Computed properties of Ga4In2N2SbAs3 (P1)

This crystal was derived from Ga2AlPSb2 (Imm2; itself made from GaSb by substitution) by replacing P by N, then replacing Al by In, then replacing 75% of the Sb by As in an ordered pattern.

How was it computed?
The DFT code relaxed the cell in r2SCAN, with the DFT code's soft PAW datasets, plane waves to 500 eV, Gaussian smearing of 0.1 eV. A copy was also relaxed with the hybrid HSE06 and PBEsol.

Computing times, on virtual CPUs of a shared AMD EPYC server
Method | k-points | One run
r2SCAN | 6×6×5 | 5.8 min on 2 CPUs
PBEsol | 6×6×5 | 3.7 min on 1 CPU
HSE06 | 6×6×5 | 2.5 min on 8 CPUs
One run is the wall time to compute the 12-atom cell from scratch, at fixed geometry with those k-points, plus any analysis of its bands, orbitals and charges, which differs between methods.

Where are the atoms?
The crystal is triclinic, P1 (No. 1), with a = 6.692 Å, b = 6.714 Å, c = 6.745 Å, α = 99.6°, β = 99.2°, γ = 119.6°. Its sites are In (0.970, 0.971, 0.032), (0.456, 0.473, 0.533); N (0.608, 0.616, 0.886), (0.115, 0.111, 0.388); Ga (0.175, 0.886, 0.489), (0.652, 0.371, 0.970), (0.370, 0.660, 0.986), (0.874, 0.141, 0.491); Sb (0.803, 0.457, 0.370); As (0.303, 0.963, 0.868), (0.462, 0.802, 0.368), (0.961, 0.301, 0.869).

What does the calculation predict?
Method | Formation energy (eV/atom) | Volume per atom (Å³) | Bulk modulus (GPa) | Shear modulus (GPa)
r2SCAN | −0.265 | 20.79 | n/a | n/a
HSE06 | −0.213 | 20.78 | n/a | n/a
PBEsol | −0.155 | 20.62 | 80 | 41

It has no band gap in r2SCAN. It has none in HSE06 either.

What is known of its stability?
At 0 K, r2SCAN finds no imaginary vibration at the zone centre. Its r2SCAN energy of mixing from Ga2InNSb2 and Ga2InNAs2 in the Imm2 structure is +15 meV/atom.